Relaxed structures: CaCu2O4

In CaCu2O4, one Cu atom in 8 was replaced by Zn or Au. All runs used one cell of 28 atoms, in which the atoms and the lattice relaxed.

CaCu2O4 (I41/a), relaxed in r2SCAN (VASP):
{"group": "I4_1/a", "origin": 2, "cell": {"a": 5.717, "c": 9.425}, "sites": [["Ca", "4a", 0, 0.25, 0.125], ["Cu", "8d", 0, 0, 0.5], ["O", "16f", 0.1421, 0.4747, 0.3255]]}

Zn substituting for Cu in CaCu2O4 (I41/a), 1 in 8, spin-polarized, relaxed in r2SCAN (VASP):
28
Lattice="0.0564 5.7323 -0.0015 5.7234 0.0567 -0.0038 0.006 0.0026 -9.4658" pbc="T T T"
Ca 5.78 5.784 -9.461
O 4.452 2.104 -8.976
O 1.336 3.703 -8.994
Cu 2.881 1.464 -8.285
Cu 2.909 4.33 -8.286
O 1.311 0.823 -7.593
O 4.483 4.956 -7.577
Ca 0.039 2.876 -7.11
O 3.697 1.612 -6.641
O 2.094 4.187 -6.634
Cu 1.433 0.042 -5.939
Cu 4.329 5.755 -5.927
O 0.87 1.635 -5.26
O 4.948 4.185 -5.2
Ca 2.886 2.901 -4.741
O 4.108 0.813 -4.287
O 1.581 5.006 -4.26
Zn 0.016 1.434 -3.55
Cu 0.045 4.3 -3.551
O 1.648 2.111 -2.817
O 4.231 3.651 -2.845
Ca 2.927 5.756 -2.364
O 0.864 4.472 -1.906
O 4.886 1.289 -1.844
Cu 1.484 2.902 -1.178
Cu 4.323 2.883 -1.165
O 2.059 1.313 -0.462
O 3.719 4.47 -0.472

Zn substituting for Cu in CaCu2O4 (I41/a), 1 in 8, spin-polarized, relaxed in PBEsol (VASP):
28
Lattice="0.0583 5.7098 0 5.707 0.0585 -0.0047 0.0075 0.0002 -9.4342" pbc="T T T"
Ca 5.765 5.761 -9.431
O 1.328 3.694 -8.961
O 4.447 2.088 -8.943
Cu 2.875 1.457 -8.257
Cu 2.904 4.312 -8.257
O 1.303 0.826 -7.571
O 4.479 4.929 -7.553
Ca 0.043 2.862 -7.084
O 3.697 1.613 -6.618
O 2.084 4.16 -6.609
Cu 1.432 0.039 -5.92
Cu 4.32 5.733 -5.907
O 0.882 1.636 -5.246
O 4.93 4.161 -5.184
Ca 2.879 2.887 -4.724
O 4.089 0.816 -4.271
O 1.586 4.979 -4.242
Zn 0.017 1.428 -3.538
Cu 0.047 4.282 -3.538
O 1.653 2.098 -2.809
O 4.214 3.645 -2.839
Ca 2.921 5.736 -2.357
O 0.87 4.462 -1.896
O 4.86 1.278 -1.835
Cu 1.48 2.89 -1.174
Cu 4.31 2.874 -1.161
O 2.045 1.3 -0.462
O 3.716 4.463 -0.471

Au substituting for Cu in CaCu2O4 (I41/a), 1 in 8, relaxed in r2SCAN (VASP):
28
Lattice="-0.0272 5.7271 0.0374 5.7808 -0.0273 -0.0308 0.0506 -0.0613 -9.5222" pbc="T T T"
Ca 5.82 -0.079 -9.538
O 4.5 2.001 -9.036
O 1.329 3.628 -9.036
Cu 2.928 1.364 -8.338
Cu 2.914 4.228 -8.319
O 1.355 0.727 -7.64
O 4.499 4.828 -7.602
Ca 0.035 2.808 -7.138
O 3.754 1.496 -6.701
O 2.099 4.071 -6.673
Cu 1.473 5.639 -5.96
Cu 4.309 5.634 -5.959
O 0.923 1.513 -5.32
O 4.969 4.078 -5.233
Ca 2.932 2.829 -4.773
O 4.081 0.714 -4.356
O 1.595 4.809 -4.305
Au 0.012 1.409 -3.561
Cu -0.001 4.272 -3.543
O 1.724 2.076 -2.797
O 4.182 3.708 -2.812
Ca 2.846 5.689 -2.344
O 0.809 4.44 -1.884
O 4.882 1.277 -1.834
Cu 1.469 2.883 -1.157
Cu 4.304 2.879 -1.157
O 2.051 1.294 -0.452
O 3.679 4.446 -0.443

Au substituting for Cu in CaCu2O4 (I41/a), 1 in 8, relaxed in PBEsol (VASP):
28
Lattice="-0.0276 5.7044 0.0378 5.76 -0.0277 -0.028 0.0459 -0.062 -9.4895" pbc="T T T"
Ca 5.795 -0.078 -9.502
O 4.489 1.985 -9
O 1.313 3.622 -9.004
Cu 2.913 1.358 -8.308
Cu 2.899 4.21 -8.289
O 1.338 0.731 -7.616
O 4.485 4.798 -7.574
Ca 0.031 2.794 -7.114
O 3.743 1.495 -6.674
O 2.078 4.045 -6.647
Cu 1.462 5.615 -5.939
Cu 4.29 5.61 -5.935
O 0.919 1.514 -5.301
O 4.942 4.053 -5.214
Ca 2.918 2.817 -4.756
O 4.062 0.721 -4.336
O 1.594 4.784 -4.287
Au 0.01 1.403 -3.549
Cu -0.004 4.255 -3.53
O 1.719 2.057 -2.79
O 4.159 3.699 -2.801
Ca 2.835 5.666 -2.333
O 0.811 4.43 -1.874
O 4.862 1.264 -1.825
Cu 1.463 2.872 -1.153
Cu 4.291 2.868 -1.149
O 2.037 1.283 -0.452
O 3.675 4.437 -0.441
